Relaxed structures: CoSi2

In CoSi2, one Co atom in 8 was replaced by Ru or Pd. All runs used one cell of 24 atoms, in which the atoms and the lattice relaxed.

Ru substituting for Co in CoSi2 (Fm-3m), 1 in 8, relaxed in PBEsol (GPAW):
{"group": "Fm-3m", "cell": {"a": 10.732}, "sites": [["Co", "4b", 0, 0, 0.5], ["Co", "24d", 0, 0.25, 0.25], ["Ru", "4a", 0, 0, 0], ["Si", "32f", 0.1245, 0.1245, 0.3755], ["Si", "32f", 0.1297, 0.1297, 0.1297]]}

Pd substituting for Co in CoSi2 (Fm-3m), 1 in 8, relaxed in PBEsol (GPAW):
{"group": "Fm-3m", "cell": {"a": 10.745}, "sites": [["Co", "4b", 0, 0, 0.5], ["Co", "24d", 0, 0.25, 0.25], ["Pd", "4a", 0, 0, 0], ["Si", "32f", 0.1241, 0.1241, 0.3759], ["Si", "32f", 0.1314, 0.1314, 0.1314]]}
